Relaxed structures: Ca3PF3

In Ca3PF3, every F atom was replaced by H or Cl. Each began in the structure of Ca3PF3, and the atoms and the lattice relaxed within its symmetry.

Ca3PH3 (Pm-3m), unstable to distortion according to a learned potential, relaxed in PBEsol (Quantum ESPRESSO):
{"group": "Pm-3m", "cell": {"a": 5.358}, "sites": [["Ca", "3c", 0, 0.5, 0.5], ["H", "3d", 0, 0, 0.5], ["P", "1b", 0.5, 0.5, 0.5]]}

Ca3PH3 (Pm-3m), held on the lattice of Ca3PF3, relaxed in PBEsol (Quantum ESPRESSO):
{"group": "Pm-3m", "cell": {"a": 5.228}, "sites": [["Ca", "3c", 0, 0.5, 0.5], ["H", "3d", 0, 0, 0.5], ["P", "1b", 0.5, 0.5, 0.5]]}
